Crystal record: ZrSiSe4 (I41/a)

This crystal was built from ZrSiO4 (I41/a) by replacing O by Se.

How was it computed?
VASP relaxed the cell in HSE06, with PBE PAW potentials (Si, Se, Zr_sv), a 520 eV cutoff, Gaussian smearing of 0.1 eV, 25% exact exchange screened at 0.2 1/Å, and energies, forces and stresses corrected to twice the k-points along each axis by r2SCAN's change. That geometry also served for LAK (VASP). A copy was also relaxed with r2SCAN (VASP) and the machine-learned potential SevenNet-l3i5.

Computing times, on virtual CPUs of a shared AMD EPYC server
Method | k-points | One run
HSE06 (VASP) | 3×3×3 | 8.8 min on 16 CPUs
r2SCAN (VASP) | 6×6×6 | 3 min on 6 CPUs
LAK (VASP) | 6×6×6 | 5.3 min on 4 CPUs
MGGAC (VASP) | 6×6×6 | 4.3 min on 4 CPUs
SevenNet-l3i5 | n/a | under 1 s on 1 CPU
One run is the wall time to compute the 12-atom cell from scratch, at fixed geometry with those k-points, plus any analysis of its bands, orbitals and charges, which differs between methods. Semilocal runs correct the energies, forces and stresses of HSE06 (VASP) for a coarse k-mesh, and a single run's time leaves them out.

The HSE06 k-mesh is coarse, which can put its gap about 0.05 eV off.

Where are the atoms?
The crystal is tetragonal (I41/a). Its primitive cell in extended XYZ format, in Å:
12
Lattice="-6.1579 0 0 0 6.1579 0 3.079 -3.079 -6.9297" pbc="T T T"
Se -1.989 4.732 -1.19
Se -1.09 1.426 -2.274
Se -1.653 -1.989 -4.655
Se 1.653 -1.09 -5.739
Se -4.169 1.426 -1.19
Se -5.068 4.732 -2.274
Se 1.653 1.989 -4.655
Se -1.653 1.09 -5.739
Si 0 3.079 -3.465
Si -3.079 3.079 0
Zr -3.079 0 -3.465
Zr 0 0 0

What does the calculation predict?
Property | HSE06 | r2SCAN | SevenNet-l3i5 | LAK
Band gap (eV) | 0.45 | 0.11 | n/a | 0.33
Formation energy (eV/atom) | −0.795 | −0.810 | −0.676 | n/a
Volume per atom (Å³) | 21.90 | 22.31 | 22.91 | n/a
Bulk modulus (GPa) | n/a | n/a | 81 | n/a

In HSE06 the valence edge is mainly Se p.

What is known of its stability?
At 0 K, SevenNet-l3i5 finds no imaginary vibration in a supercell of 48 atoms.